Crystal record: Al8Ga (I4/mmm)

Al8Ga was built from Al8Si (I4/mmm) by replacing Si by Ga.

How was it computed?
We optimised the atoms and lattice with plane-wave r2SCAN in VASP, keeping the symmetry. For comparison we relaxed it with PBEsol (VASP) and the machine-learned potential PET-MAD-S 1.6.

Computing times, on virtual CPUs of a shared AMD EPYC server
Method | k-points | One run
r2SCAN (VASP) | 8×8×8 | not given
r2SCAN (GPAW) | 8×8×8 | 2.9 min on 2 CPUs
PBEsol (VASP) | 8×8×8 | not given
OFR2 (VASP) | 8×8×8 | not given
HSE06 (VASP) | 8×8×8 | not given
PET-MAD-S 1.6 | n/a | under 1 s on 1 CPU
One run is the wall time to compute the 9-atom cell from scratch, at fixed geometry with those k-points, plus any analysis of its bands, orbitals and charges, which differs between methods. HSE06 (VASP) takes its exact exchange from every second k-point along each axis.

The density of states is a broadened average over interpolated bands, and can be 20% or more from the value at the Fermi level itself.

Where are the atoms?
The crystal is tetragonal (I4/mmm). Its primitive cell in extended XYZ format, in Å:
9
Lattice="-4.2586 4.2586 1.9797 4.2586 -4.2586 1.9797 4.2586 4.2586 -1.9797" pbc="T T T"
Al 2.83 2.83 0
Al 1.428 1.428 1.98
Al 1.428 -1.428 1.98
Al -1.428 1.428 1.98
Al 2.85 0 0
Al 5.667 0 0
Al 0 2.85 0
Al 0 5.667 0
Ga 0 0 0

What does the calculation predict?
Formation energy (eV/atom): r2SCAN gives 0.021, PBEsol gives 0.003, PET-MAD-S 1.6 gives 0.020
Volume per atom (Å³): r2SCAN gives 15.96, PBEsol gives 16.27, PET-MAD-S 1.6 gives 16.02
Bulk modulus (GPa): PBEsol gives 78, PET-MAD-S 1.6 gives 78
Density of states at E_F (states/eV per atom): r2SCAN gives 0.38, PBEsol gives 0.41
Highest phonon at Γ (cm⁻¹): PBEsol gives 280, PET-MAD-S 1.6 gives 281

It has no band gap in r2SCAN, and the states at the Fermi level are mainly Al p and Al s. It has none in HSE06 either.

What is known of its stability?
At 0 K, PBEsol finds no imaginary vibration at the zone centre. In r2SCAN it is unstable against its elements.